Computed properties of Hf2TaSe4Te2 (P3m1)

The starting structure is that of HfSe2 (P-3m1), with 1/3 of the Hf replaced by Ta and 1/3 of the Se replaced by Te in one ordered arrangement.

Our DFT code relaxed the cell in r2SCAN+D3(BJ), with our DFT code's soft PAW datasets, plane waves to 500 eV, Gaussian smearing of 0.1 eV. A copy was also relaxed with the hybrid HSE06+D3(BJ) (our DFT code) and rVV10 (our DFT code).

Computing times, on virtual CPUs of a shared AMD EPYC server
Method | k-points | One run
r2SCAN+D3(BJ) (our DFT code) | 9×9×2 | 1.7 min on 1 CPU
rVV10 (our DFT code) | 9×9×2 | 61 s on 1 CPU
v2-sregTM (VASP) | 9×9×2 | not given
r2SCAN+D3(BJ)-ATM (our DFT code) | 9×9×2 | 75 s on 2 CPUs
HSEsol+SOC (our DFT code) | 9×9×2 | 6.6 min on 16 CPUs
HSE06+D3(BJ) (our DFT code) | 9×9×2 | 72 s on 8 CPUs
One run is the wall time to compute the 9-atom cell from scratch, at fixed geometry with those k-points, plus any analysis of its bands, orbitals and charges, which differs between methods.

HSE06+D3(BJ) (our DFT code): In tests on layered crystals, this functional made a layer's own lattice about 1% too small, and put the layers about 3% too close. HSE06+D3(BJ) tends to make a metal's bands too wide and its moments too large, so a GGA is often nearer to measurement. The density of states is a broadened average over interpolated bands, and can be 20% or more from the value at the Fermi level itself. The k-mesh alone can make changes of about 3% in the density of states, so its trend here is hardly resolved.

data_Hf2TaSe4Te2
_symmetry_space_group_name_H-M 'P3m1'
_symmetry_Int_Tables_number 156
_cell_length_a 3.732
_cell_length_b 3.732
_cell_length_c 19.277
_cell_angle_alpha 90
_cell_angle_beta 90
_cell_angle_gamma 120
loop_
_atom_site_label
_atom_site_fract_x
_atom_site_fract_y
_atom_site_fract_z
Se1 0.6667 0.3333 0.251
Se2 0.6667 0.3333 0.5888
Se3 0.6667 0.3333 0.9109
Se4 0.3333 0.6667 0.7514
Te1 0.3333 0.6667 0.0874
Te2 0.3333 0.6667 0.4222
Hf1 0 0 0.9897
Hf2 0 0 0.6703
Ta1 0 0 0.3284

At 0 K, r2SCAN+D3(BJ) finds no imaginary vibration at the zone centre.

Method | Formation energy (eV/atom) | Volume per atom (Å³) | Bulk modulus (GPa) | Density of states at E_F (states/eV per atom)
r2SCAN+D3(BJ) | −1.128 | 25.84 | n/a | 0.35
HSE06+D3(BJ) | −1.115 | 23.85 | 43 | 0.30
rVV10 | −0.900 | 26.50 | 35 | 0.40

It has no band gap in r2SCAN+D3(BJ), and the states at the Fermi level are mainly Ta d and Hf d. It has none in HSEsol+SOC or HSE06+D3(BJ) either.